Relaxed structures: InB4NAs4

Biaxial strain was applied to InB4NAs4 in the (10-10) plane. Positive strain is tensile. Indices refer to the conventional cell of the ordered crystal (R3m). The atoms and the rest of the lattice relaxed, so that the only stress is the imposed one.

InB4NAs4 (R3m), relaxed in vdW-DF2 (VASP):
{"group": "R3m", "cell": {"a": 3.507, "c": 43.336}, "sites": [["As", "3a", 0, 0, 0.0536], ["As", "3a", 0, 0, 0.4521], ["As", "3a", 0, 0, 0.6548], ["As", "3a", 0, 0, 0.8504], ["B", "3a", 0, 0, 0.0044], ["B", "3a", 0, 0, 0.2017], ["B", "3a", 0, 0, 0.403], ["B", "3a", 0, 0, 0.8015], ["In", "3a", 0, 0, 0.5911], ["N", "3a", 0, 0, 0.2374]]}

InB4NAs4 (R3m), relaxed in PBE0 (our DFT code):
{"group": "R3m", "cell": {"a": 3.404, "c": 42.034}, "sites": [["As", "3a", 0, 0, 0.1495], ["As", "3a", 0, 0, 0.3456], ["As", "3a", 0, 0, 0.5481], ["As", "3a", 0, 0, 0.9467], ["B", "3a", 0, 0, 0.1986], ["B", "3a", 0, 0, 0.5973], ["B", "3a", 0, 0, 0.7981], ["B", "3a", 0, 0, 0.996], ["In", "3a", 0, 0, 0.4087], ["N", "3a", 0, 0, 0.7615]]}

InB4NAs4 (R3m), relaxed in HSE06 (our DFT code):
{"group": "R3m", "cell": {"a": 3.405, "c": 42.046}, "sites": [["As", "3a", 0, 0, 0.1495], ["As", "3a", 0, 0, 0.3456], ["As", "3a", 0, 0, 0.5481], ["As", "3a", 0, 0, 0.9467], ["B", "3a", 0, 0, 0.1986], ["B", "3a", 0, 0, 0.5973], ["B", "3a", 0, 0, 0.7981], ["B", "3a", 0, 0, 0.996], ["In", "3a", 0, 0, 0.4087], ["N", "3a", 0, 0, 0.7615]]}

InB4NAs4 (R3m), -2.4% biaxial strain in the (10-10) plane, relaxed in r2SCAN (our DFT code):
{"group": "Cm", "cell": {"a": 5.969, "b": 3.332, "c": 13.876, "beta": 98.68}, "sites": [["As", "2a", 0.0533, 0, 0.1598], ["As", "2a", 0.154, 0.5, 0.9633], ["As", "2a", 0.3523, 0.5, 0.5515], ["As", "2a", 0.4527, 0, 0.3558], ["B", "2a", 0.002, 0, 0.0113], ["B", "2a", 0.2028, 0, 0.6053], ["B", "2a", 0.3006, 0.5, 0.4037], ["B", "2a", 0.4011, 0, 0.2075], ["In", "2a", 0.09, 0.5, 0.7751], ["N", "2a", 0.2412, 0, 0.7167]]}

InB4NAs4 (R3m), -2.4% biaxial strain in the (10-10) plane, relaxed in PBEsol (our DFT code):
{"group": "Cm", "cell": {"a": 5.95, "b": 3.319, "c": 13.839, "beta": 98.72}, "sites": [["As", "2a", 0.0535, 0, 0.1599], ["As", "2a", 0.1543, 0.5, 0.9637], ["As", "2a", 0.3523, 0.5, 0.5514], ["As", "2a", 0.4529, 0, 0.3559], ["B", "2a", 0.0019, 0, 0.0113], ["B", "2a", 0.2024, 0, 0.605], ["B", "2a", 0.3004, 0.5, 0.4034], ["B", "2a", 0.401, 0, 0.2074], ["In", "2a", 0.0902, 0.5, 0.7756], ["N", "2a", 0.2412, 0, 0.7165]]}

InB4NAs4 (R3m), -2.4% biaxial strain in the (10-10) plane, relaxed in vdW-DF2 (VASP):
{"group": "Cm", "cell": {"a": 6.125, "b": 3.423, "c": 14.26, "beta": 98.61}, "sites": [["As", "2a", 0.0532, 0, 0.1603], ["As", "2a", 0.1538, 0.5, 0.964], ["As", "2a", 0.352, 0.5, 0.5514], ["As", "2a", 0.4525, 0, 0.3561], ["B", "2a", 0.0024, 0, 0.0122], ["B", "2a", 0.2031, 0, 0.6051], ["B", "2a", 0.301, 0.5, 0.4041], ["B", "2a", 0.4016, 0, 0.2082], ["In", "2a", 0.0902, 0.5, 0.7745], ["N", "2a", 0.2403, 0, 0.7141]]}

InB4NAs4 (R3m), -2.4% biaxial strain in the (10-10) plane, relaxed in PBE0 (our DFT code):
{"group": "Cm", "cell": {"a": 5.952, "b": 3.322, "c": 13.833, "beta": 98.69}, "sites": [["As", "2a", 0.0472, 0.5, 0.6441], ["As", "2a", 0.1476, 0, 0.4484], ["As", "2a", 0.346, 0, 0.0367], ["As", "2a", 0.4467, 0.5, 0.8402], ["B", "2a", 0.099, 0.5, 0.7926], ["B", "2a", 0.1995, 0, 0.5964], ["B", "2a", 0.2973, 0.5, 0.3946], ["B", "2a", 0.4982, 0.5, 0.9888], ["In", "2a", 0.41, 0, 0.2251], ["N", "2a", 0.2586, 0.5, 0.283]]}

InB4NAs4 (R3m), -2.4% biaxial strain in the (10-10) plane, relaxed in HSE06 (our DFT code):
{"group": "Cm", "cell": {"a": 5.954, "b": 3.323, "c": 13.837, "beta": 98.69}, "sites": [["As", "2a", 0.0472, 0.5, 0.6441], ["As", "2a", 0.1476, 0, 0.4484], ["As", "2a", 0.346, 0, 0.0367], ["As", "2a", 0.4467, 0.5, 0.8402], ["B", "2a", 0.099, 0.5, 0.7926], ["B", "2a", 0.1995, 0, 0.5964], ["B", "2a", 0.2972, 0.5, 0.3946], ["B", "2a", 0.4982, 0.5, 0.9888], ["In", "2a", 0.41, 0, 0.2252], ["N", "2a", 0.2586, 0.5, 0.283]]}

InB4NAs4 (R3m), -1.2% biaxial strain in the (10-10) plane, relaxed in r2SCAN (our DFT code):
{"group": "Cm", "cell": {"a": 5.94, "b": 3.373, "c": 14.033, "beta": 98.32}, "sites": [["As", "2a", 0.0532, 0, 0.1598], ["As", "2a", 0.1542, 0.5, 0.9633], ["As", "2a", 0.3513, 0.5, 0.5514], ["As", "2a", 0.4523, 0, 0.3558], ["B", "2a", 0.003, 0, 0.0117], ["B", "2a", 0.2024, 0, 0.6054], ["B", "2a", 0.3011, 0.5, 0.404], ["B", "2a", 0.402, 0, 0.2079], ["In", "2a", 0.0908, 0.5, 0.7747], ["N", "2a", 0.2398, 0, 0.7159]]}

InB4NAs4 (R3m), -1.2% biaxial strain in the (10-10) plane, relaxed in PBEsol (our DFT code):
{"group": "Cm", "cell": {"a": 5.919, "b": 3.36, "c": 13.995, "beta": 98.34}, "sites": [["As", "2a", 0.0533, 0, 0.1599], ["As", "2a", 0.1543, 0.5, 0.9636], ["As", "2a", 0.3513, 0.5, 0.5513], ["As", "2a", 0.4524, 0, 0.3558], ["B", "2a", 0.0029, 0, 0.0117], ["B", "2a", 0.2021, 0, 0.6051], ["B", "2a", 0.3009, 0.5, 0.4038], ["B", "2a", 0.4019, 0, 0.2078], ["In", "2a", 0.091, 0.5, 0.7752], ["N", "2a", 0.2398, 0, 0.7157]]}

InB4NAs4 (R3m), -1.2% biaxial strain in the (10-10) plane, relaxed in vdW-DF2 (VASP):
{"group": "Cm", "cell": {"a": 6.098, "b": 3.465, "c": 14.422, "beta": 98.27}, "sites": [["As", "2a", 0.0477, 0.5, 0.6439], ["As", "2a", 0.149, 0, 0.4488], ["As", "2a", 0.3455, 0, 0.0358], ["As", "2a", 0.4465, 0.5, 0.8395], ["B", "2a", 0.0976, 0.5, 0.7914], ["B", "2a", 0.1987, 0, 0.5956], ["B", "2a", 0.2977, 0.5, 0.3948], ["B", "2a", 0.4963, 0.5, 0.9873], ["In", "2a", 0.4096, 0, 0.226], ["N", "2a", 0.2614, 0.5, 0.2868]]}

InB4NAs4 (R3m), -1.2% biaxial strain in the (10-10) plane, relaxed in PBE0 (our DFT code):
{"group": "Cm", "cell": {"a": 5.923, "b": 3.363, "c": 13.99, "beta": 98.33}, "sites": [["As", "2a", 0.0533, 0, 0.1597], ["As", "2a", 0.1542, 0.5, 0.9632], ["As", "2a", 0.3514, 0.5, 0.5515], ["As", "2a", 0.4523, 0, 0.3558], ["B", "2a", 0.0029, 0, 0.0116], ["B", "2a", 0.2024, 0, 0.6055], ["B", "2a", 0.301, 0.5, 0.404], ["B", "2a", 0.4019, 0, 0.2078], ["In", "2a", 0.0907, 0.5, 0.7745], ["N", "2a", 0.24, 0, 0.7163]]}

InB4NAs4 (R3m), -1.2% biaxial strain in the (10-10) plane, relaxed in HSE06 (our DFT code):
{"group": "Cm", "cell": {"a": 5.924, "b": 3.364, "c": 13.994, "beta": 98.33}, "sites": [["As", "2a", 0.0477, 0.5, 0.6442], ["As", "2a", 0.1486, 0, 0.4485], ["As", "2a", 0.3458, 0, 0.0367], ["As", "2a", 0.4467, 0.5, 0.8402], ["B", "2a", 0.0981, 0.5, 0.7922], ["B", "2a", 0.199, 0, 0.596], ["B", "2a", 0.2976, 0.5, 0.3944], ["B", "2a", 0.4971, 0.5, 0.9884], ["In", "2a", 0.4093, 0, 0.2256], ["N", "2a", 0.2601, 0.5, 0.2837]]}

InB4NAs4 (R3m), +1.2% biaxial strain in the (10-10) plane, relaxed in r2SCAN (our DFT code):
{"group": "Cm", "cell": {"a": 5.889, "b": 3.455, "c": 14.351, "beta": 97.67}, "sites": [["As", "2a", 0.0534, 0, 0.16], ["As", "2a", 0.1548, 0.5, 0.9636], ["As", "2a", 0.3496, 0.5, 0.5512], ["As", "2a", 0.4516, 0, 0.3559], ["B", "2a", 0.005, 0, 0.0125], ["B", "2a", 0.2013, 0, 0.6056], ["B", "2a", 0.3018, 0.5, 0.4046], ["B", "2a", 0.4035, 0, 0.2087], ["In", "2a", 0.092, 0.5, 0.7735], ["N", "2a", 0.237, 0, 0.7144]]}

InB4NAs4 (R3m), +1.2% biaxial strain in the (10-10) plane, relaxed in PBEsol (our DFT code):
{"group": "Cm", "cell": {"a": 5.863, "b": 3.441, "c": 14.31, "beta": 97.63}, "sites": [["As", "2a", 0.0533, 0, 0.1601], ["As", "2a", 0.1549, 0.5, 0.9639], ["As", "2a", 0.3496, 0.5, 0.551], ["As", "2a", 0.4515, 0, 0.3558], ["B", "2a", 0.0051, 0, 0.0127], ["B", "2a", 0.2014, 0, 0.6052], ["B", "2a", 0.3017, 0.5, 0.4045], ["B", "2a", 0.4036, 0, 0.2087], ["In", "2a", 0.0921, 0.5, 0.774], ["N", "2a", 0.2368, 0, 0.7141]]}

InB4NAs4 (R3m), +1.2% biaxial strain in the (10-10) plane, relaxed in vdW-DF2 (VASP):
{"group": "Cm", "cell": {"a": 6.052, "b": 3.549, "c": 14.752, "beta": 97.7}, "sites": [["As", "2a", 0.0482, 0.5, 0.6438], ["As", "2a", 0.1505, 0, 0.4492], ["As", "2a", 0.3447, 0, 0.035], ["As", "2a", 0.4463, 0.5, 0.839], ["B", "2a", 0.0965, 0.5, 0.7906], ["B", "2a", 0.1983, 0, 0.5951], ["B", "2a", 0.2986, 0.5, 0.3947], ["B", "2a", 0.4948, 0.5, 0.9863], ["In", "2a", 0.4083, 0, 0.2275], ["N", "2a", 0.2638, 0.5, 0.2889]]}

InB4NAs4 (R3m), +1.2% biaxial strain in the (10-10) plane, relaxed in PBE0 (our DFT code):
{"group": "Cm", "cell": {"a": 5.871, "b": 3.445, "c": 14.307, "beta": 97.66}, "sites": [["As", "2a", 0.0484, 0.5, 0.6442], ["As", "2a", 0.1505, 0, 0.4486], ["As", "2a", 0.3452, 0, 0.0366], ["As", "2a", 0.4467, 0.5, 0.8401], ["B", "2a", 0.0965, 0.5, 0.7914], ["B", "2a", 0.1982, 0, 0.5954], ["B", "2a", 0.2987, 0.5, 0.3943], ["B", "2a", 0.4949, 0.5, 0.9876], ["In", "2a", 0.4081, 0, 0.2267], ["N", "2a", 0.2628, 0.5, 0.2851]]}

InB4NAs4 (R3m), +1.2% biaxial strain in the (10-10) plane, relaxed in HSE06 (our DFT code):
{"group": "Cm", "cell": {"a": 5.873, "b": 3.446, "c": 14.311, "beta": 97.66}, "sites": [["As", "2a", 0.0484, 0.5, 0.6441], ["As", "2a", 0.1505, 0, 0.4486], ["As", "2a", 0.3452, 0, 0.0365], ["As", "2a", 0.4467, 0.5, 0.8401], ["B", "2a", 0.0965, 0.5, 0.7914], ["B", "2a", 0.1982, 0, 0.5954], ["B", "2a", 0.2987, 0.5, 0.3943], ["B", "2a", 0.4949, 0.5, 0.9876], ["In", "2a", 0.4082, 0, 0.2268], ["N", "2a", 0.2629, 0.5, 0.2852]]}

InB4NAs4 (R3m), +2.4% biaxial strain in the (10-10) plane, relaxed in r2SCAN (our DFT code):
{"group": "Cm", "cell": {"a": 5.866, "b": 3.496, "c": 14.511, "beta": 97.38}, "sites": [["As", "2a", 0.0535, 0, 0.1603], ["As", "2a", 0.1553, 0.5, 0.964], ["As", "2a", 0.3488, 0.5, 0.5511], ["As", "2a", 0.4513, 0, 0.356], ["B", "2a", 0.006, 0, 0.013], ["B", "2a", 0.2008, 0, 0.6056], ["B", "2a", 0.302, 0.5, 0.4049], ["B", "2a", 0.4042, 0, 0.2091], ["In", "2a", 0.0925, 0.5, 0.7727], ["N", "2a", 0.2357, 0, 0.7135]]}

InB4NAs4 (R3m), +2.4% biaxial strain in the (10-10) plane, relaxed in PBEsol (our DFT code):
{"group": "Cm", "cell": {"a": 5.837, "b": 3.482, "c": 14.469, "beta": 97.3}, "sites": [["As", "2a", 0.0533, 0, 0.1603], ["As", "2a", 0.1553, 0.5, 0.9643], ["As", "2a", 0.3486, 0.5, 0.5508], ["As", "2a", 0.451, 0, 0.3559], ["B", "2a", 0.0062, 0, 0.0132], ["B", "2a", 0.2011, 0, 0.6053], ["B", "2a", 0.302, 0.5, 0.4047], ["B", "2a", 0.4043, 0, 0.2091], ["In", "2a", 0.0926, 0.5, 0.7732], ["N", "2a", 0.2354, 0, 0.7131]]}

InB4NAs4 (R3m), +2.4% biaxial strain in the (10-10) plane, relaxed in vdW-DF2 (VASP):
{"group": "Cm", "cell": {"a": 6.032, "b": 3.592, "c": 14.918, "beta": 97.45}, "sites": [["As", "2a", 0.0539, 0, 0.1614], ["As", "2a", 0.1558, 0.5, 0.9656], ["As", "2a", 0.3487, 0.5, 0.5505], ["As", "2a", 0.4515, 0, 0.3563], ["B", "2a", 0.0059, 0, 0.0144], ["B", "2a", 0.2009, 0, 0.6052], ["B", "2a", 0.3017, 0.5, 0.4051], ["B", "2a", 0.404, 0, 0.2099], ["In", "2a", 0.0924, 0.5, 0.7716], ["N", "2a", 0.2352, 0, 0.7099]]}

InB4NAs4 (R3m), +2.4% biaxial strain in the (10-10) plane, relaxed in PBE0 (our DFT code):
{"group": "Cm", "cell": {"a": 5.848, "b": 3.486, "c": 14.466, "beta": 97.37}, "sites": [["As", "2a", 0.0535, 0, 0.1601], ["As", "2a", 0.1553, 0.5, 0.9637], ["As", "2a", 0.3485, 0.5, 0.5513], ["As", "2a", 0.4513, 0, 0.3559], ["B", "2a", 0.0061, 0, 0.0129], ["B", "2a", 0.2006, 0, 0.6057], ["B", "2a", 0.3022, 0.5, 0.4049], ["B", "2a", 0.4043, 0, 0.2089], ["In", "2a", 0.0923, 0.5, 0.7725], ["N", "2a", 0.2358, 0, 0.7141]]}

InB4NAs4 (R3m), +2.4% biaxial strain in the (10-10) plane, relaxed in HSE06 (our DFT code):
{"group": "Cm", "cell": {"a": 5.85, "b": 3.487, "c": 14.471, "beta": 97.37}, "sites": [["As", "2a", 0.0535, 0, 0.1601], ["As", "2a", 0.1553, 0.5, 0.9638], ["As", "2a", 0.3486, 0.5, 0.5513], ["As", "2a", 0.4513, 0, 0.3559], ["B", "2a", 0.0061, 0, 0.0129], ["B", "2a", 0.2006, 0, 0.6057], ["B", "2a", 0.3022, 0.5, 0.4049], ["B", "2a", 0.4043, 0, 0.209], ["In", "2a", 0.0923, 0.5, 0.7724], ["N", "2a", 0.2358, 0, 0.714]]}

InB4NAs4 (R3m), +2.4% biaxial strain in the (10-10) plane, other dimensions held, relaxed in r2SCAN (our DFT code):
{"group": "Cm", "cell": {"a": 5.914, "b": 3.496, "c": 14.526, "beta": 97.8}, "sites": [["As", "2a", 0.0528, 0, 0.1603], ["As", "2a", 0.1537, 0.5, 0.9639], ["As", "2a", 0.3497, 0.5, 0.5512], ["As", "2a", 0.4515, 0, 0.356], ["B", "2a", 0.0043, 0, 0.0129], ["B", "2a", 0.2016, 0, 0.6057], ["B", "2a", 0.3021, 0.5, 0.4049], ["B", "2a", 0.4034, 0, 0.209], ["In", "2a", 0.0935, 0.5, 0.7724], ["N", "2a", 0.2374, 0, 0.7136]]}

InB4NAs4 (R3m), +2.4% biaxial strain in the (10-10) plane, other dimensions held, relaxed in PBEsol (our DFT code):
{"group": "Cm", "cell": {"a": 5.89, "b": 3.482, "c": 14.485, "beta": 97.79}, "sites": [["As", "2a", 0.0526, 0, 0.1604], ["As", "2a", 0.1535, 0.5, 0.9643], ["As", "2a", 0.3497, 0.5, 0.551], ["As", "2a", 0.4513, 0, 0.3559], ["B", "2a", 0.0043, 0, 0.0131], ["B", "2a", 0.202, 0, 0.6054], ["B", "2a", 0.3021, 0.5, 0.4047], ["B", "2a", 0.4034, 0, 0.209], ["In", "2a", 0.0938, 0.5, 0.7729], ["N", "2a", 0.2374, 0, 0.7133]]}

InB4NAs4 (R3m), +2.4% biaxial strain in the (10-10) plane, other dimensions held, relaxed in vdW-DF2 (VASP):
{"group": "Cm", "cell": {"a": 6.075, "b": 3.592, "c": 14.931, "beta": 97.79}, "sites": [["As", "2a", 0.0534, 0, 0.1614], ["As", "2a", 0.1545, 0.5, 0.9656], ["As", "2a", 0.3494, 0.5, 0.5506], ["As", "2a", 0.4517, 0, 0.3564], ["B", "2a", 0.0046, 0, 0.0144], ["B", "2a", 0.2015, 0, 0.6053], ["B", "2a", 0.3019, 0.5, 0.4051], ["B", "2a", 0.4034, 0, 0.2099], ["In", "2a", 0.0931, 0.5, 0.7714], ["N", "2a", 0.2366, 0, 0.71]]}

InB4NAs4 (R3m), +2.4% biaxial strain in the (10-10) plane, other dimensions held, relaxed in PBE0 (our DFT code):
{"group": "Cm", "cell": {"a": 5.896, "b": 3.486, "c": 14.481, "beta": 97.8}, "sites": [["As", "2a", 0.0527, 0, 0.1601], ["As", "2a", 0.1536, 0.5, 0.9637], ["As", "2a", 0.3495, 0.5, 0.5514], ["As", "2a", 0.4515, 0, 0.356], ["B", "2a", 0.0044, 0, 0.0128], ["B", "2a", 0.2016, 0, 0.6058], ["B", "2a", 0.3022, 0.5, 0.4049], ["B", "2a", 0.4035, 0, 0.2089], ["In", "2a", 0.0934, 0.5, 0.7723], ["N", "2a", 0.2376, 0, 0.7142]]}

InB4NAs4 (R3m), +2.4% biaxial strain in the (10-10) plane, other dimensions held, relaxed in HSE06 (our DFT code):
{"group": "Cm", "cell": {"a": 5.898, "b": 3.487, "c": 14.486, "beta": 97.8}, "sites": [["As", "2a", 0.0528, 0, 0.1602], ["As", "2a", 0.1536, 0.5, 0.9638], ["As", "2a", 0.3495, 0.5, 0.5514], ["As", "2a", 0.4515, 0, 0.356], ["B", "2a", 0.0044, 0, 0.0128], ["B", "2a", 0.2016, 0, 0.6058], ["B", "2a", 0.3022, 0.5, 0.4049], ["B", "2a", 0.4035, 0, 0.2089], ["In", "2a", 0.0933, 0.5, 0.7722], ["N", "2a", 0.2376, 0, 0.7141]]}
